Relaxed structures: Y3PdZn2

Films of Y3PdZn2 with (110) faces were cut to different thicknesses. Each has the bulk's composition, and bare surfaces. The in-plane lattice was held at the bulk's, and all atoms relaxed.

Y3PdZn2 (P4/mmm), relaxed in r2SCAN+SOC:
{"group": "P4/mmm", "cell": {"a": 3.546, "c": 10.573}, "sites": [["Pd", "1d", 0.5, 0.5, 0.5], ["Y", "1a", 0, 0, 0], ["Y", "2g", 0, 0, 0.3379], ["Zn", "2h", 0.5, 0.5, 0.1655]]}

The (110) surface of Y3PdZn2 (P4/mmm), 5.0 Å film, relaxed in r2SCAN:
12
Lattice="10.5744 0 0 0 5.0151 0 0 0 15.4835" pbc="T T F"
Y 0 2.508 6.251
Y 3.538 2.508 6.464
Y 7.037 2.508 6.464
Zn 1.633 0 6.711
Zn 8.941 0 6.711
Pd 5.287 0 6.848
Pd 5.287 2.508 8.636
Zn 1.633 2.508 8.772
Zn 8.941 2.508 8.772
Y 3.538 0 9.02
Y 7.037 0 9.02
Y 0 0 9.233

The (110) surface of Y3PdZn2 (P4/mmm), 5.0 Å film, relaxed in PBEsol:
12
Lattice="10.4145 0 0 0 4.9666 0 0 0 15.4835" pbc="T T F"
Y 0 2.483 6.259
Y 3.485 2.483 6.471
Y 6.93 2.483 6.471
Zn 1.612 0 6.737
Zn 8.802 0 6.737
Pd 5.207 0 6.85
Pd 5.207 2.483 8.634
Zn 1.612 2.483 8.747
Zn 8.802 2.483 8.747
Y 3.485 0 9.013
Y 6.93 0 9.013
Y 0 0 9.225

The (110) surface of Y3PdZn2 (P4/mmm), 5.0 Å film, relaxed in r2SCAN+SOC:
12
Lattice="10.5729 0 0 0 5.0148 0 0 0 15.4835" pbc="T T F"
Y 0 2.507 6.265
Y 3.541 2.507 6.462
Y 7.032 2.507 6.462
Zn 1.644 0 6.709
Zn 8.929 0 6.709
Pd 5.286 0 6.847
Pd 5.286 2.507 8.636
Zn 1.644 2.507 8.774
Zn 8.929 2.507 8.774
Y 3.541 0 9.021
Y 7.032 0 9.021
Y 0 0 9.218

The (110) surface of Y3PdZn2 (P4/mmm), 7.5 Å film, relaxed in r2SCAN:
18
Lattice="10.5744 0 0 0 5.0151 0 0 0 17.967" pbc="T T F"
Zn 1.719 0 6.546
Zn 8.855 0 6.546
Y 0 2.508 6.48
Y 3.553 2.508 6.502
Y 7.021 2.508 6.502
Pd 5.287 0 6.752
Y 0 0 8.983
Y 3.547 0 8.983
Y 7.028 0 8.983
Zn 1.743 2.508 8.983
Pd 5.287 2.508 8.983
Zn 8.831 2.508 8.983
Pd 5.287 0 11.215
Zn 1.719 0 11.421
Zn 8.855 0 11.421
Y 0 2.508 11.487
Y 3.553 2.508 11.465
Y 7.021 2.508 11.465

The (110) surface of Y3PdZn2 (P4/mmm), 7.5 Å film, relaxed in PBEsol:
18
Lattice="10.4145 0 0 0 4.9666 0 0 0 17.967" pbc="T T F"
Y 0 2.483 6.528
Y 3.513 2.483 6.518
Y 6.902 2.483 6.518
Zn 1.705 0 6.579
Zn 8.71 0 6.579
Pd 5.207 0 6.761
Y 0 0 8.983
Y 3.493 0 8.983
Y 6.921 0 8.983
Zn 1.731 2.483 8.983
Pd 5.207 2.483 8.983
Zn 8.684 2.483 8.983
Pd 5.207 0 11.206
Zn 1.705 0 11.388
Zn 8.71 0 11.388
Y 0 2.483 11.439
Y 3.513 2.483 11.449
Y 6.902 2.483 11.449

The (110) surface of Y3PdZn2 (P4/mmm), 7.5 Å film, relaxed in r2SCAN+SOC:
18
Lattice="10.5729 0 0 0 5.0148 0 0 0 17.967" pbc="T T F"
Zn 1.721 0 6.547
Zn 8.852 0 6.547
Y 0 2.507 6.481
Y 3.554 2.507 6.5
Y 7.019 2.507 6.5
Pd 5.286 0 6.751
Y 0 0 8.983
Y 3.548 0 8.983
Y 7.025 0 8.983
Zn 1.744 2.507 8.983
Pd 5.286 2.507 8.983
Zn 8.829 2.507 8.983
Pd 5.286 0 11.216
Zn 1.721 0 11.42
Zn 8.852 0 11.42
Y 0 2.507 11.486
Y 3.554 2.507 11.467
Y 7.019 2.507 11.467

The (110) surface of Y3PdZn2 (P4/mmm), 9.9 Å film, relaxed in r2SCAN:
24
Lattice="10.5744 0 0 0 5.0151 0 0 0 20.4505" pbc="T T F"
Y 0 2.508 6.444
Y 3.566 2.508 6.445
Y 7.008 2.508 6.445
Zn 1.757 0 6.603
Zn 8.817 0 6.603
Pd 5.287 0 6.771
Pd 5.287 2.508 8.776
Zn 1.751 2.508 8.871
Zn 8.823 2.508 8.871
Y 0 0 9.049
Y 3.567 0 9.02
Y 7.007 0 9.02
Y 0 2.508 11.402
Y 3.567 2.508 11.43
Y 7.007 2.508 11.43
Zn 1.751 0 11.579
Zn 8.823 0 11.579
Pd 5.287 0 11.675
Pd 5.287 2.508 13.68
Zn 1.757 2.508 13.848
Zn 8.817 2.508 13.848
Y 0 0 14.007
Y 3.566 0 14.006
Y 7.008 0 14.006

The (110) surface of Y3PdZn2 (P4/mmm), 9.9 Å film, relaxed in PBEsol:
24
Lattice="10.4145 0 0 0 4.9666 0 0 0 20.4505" pbc="T T F"
Y 0 2.483 6.487
Y 3.517 2.483 6.479
Y 6.898 2.483 6.479
Zn 1.735 0 6.651
Zn 8.68 0 6.651
Pd 5.207 0 6.802
Pd 5.207 2.483 8.791
Zn 1.724 2.483 8.884
Zn 8.691 2.483 8.884
Y 3.51 0 9.039
Y 6.904 0 9.039
Y 0 0 9.07
Y 0 2.483 11.38
Y 3.51 2.483 11.412
Y 6.904 2.483 11.412
Zn 1.724 0 11.566
Zn 8.691 0 11.566
Pd 5.207 0 11.659
Pd 5.207 2.483 13.648
Zn 1.735 2.483 13.8
Zn 8.68 2.483 13.8
Y 0 0 13.964
Y 3.517 0 13.972
Y 6.898 0 13.972

The (110) surface of Y3PdZn2 (P4/mmm), 9.9 Å film, relaxed in r2SCAN+SOC:
24
Lattice="10.5729 0 0 0 5.0148 0 0 0 20.4505" pbc="T T F"
Y 0 2.507 6.44
Y 3.567 2.507 6.446
Y 7.006 2.507 6.446
Zn 1.755 0 6.602
Zn 8.818 0 6.602
Pd 5.286 0 6.771
Pd 5.286 2.507 8.777
Zn 1.749 2.507 8.871
Zn 8.824 2.507 8.871
Y 0 0 9.047
Y 3.566 0 9.02
Y 7.007 0 9.02
Y 0 2.507 11.403
Y 3.566 2.507 11.43
Y 7.007 2.507 11.43
Zn 1.749 0 11.58
Zn 8.824 0 11.58
Pd 5.286 0 11.674
Pd 5.286 2.507 13.68
Zn 1.755 2.507 13.848
Zn 8.818 2.507 13.848
Y 0 0 14.011
Y 3.567 0 14.005
Y 7.006 0 14.005
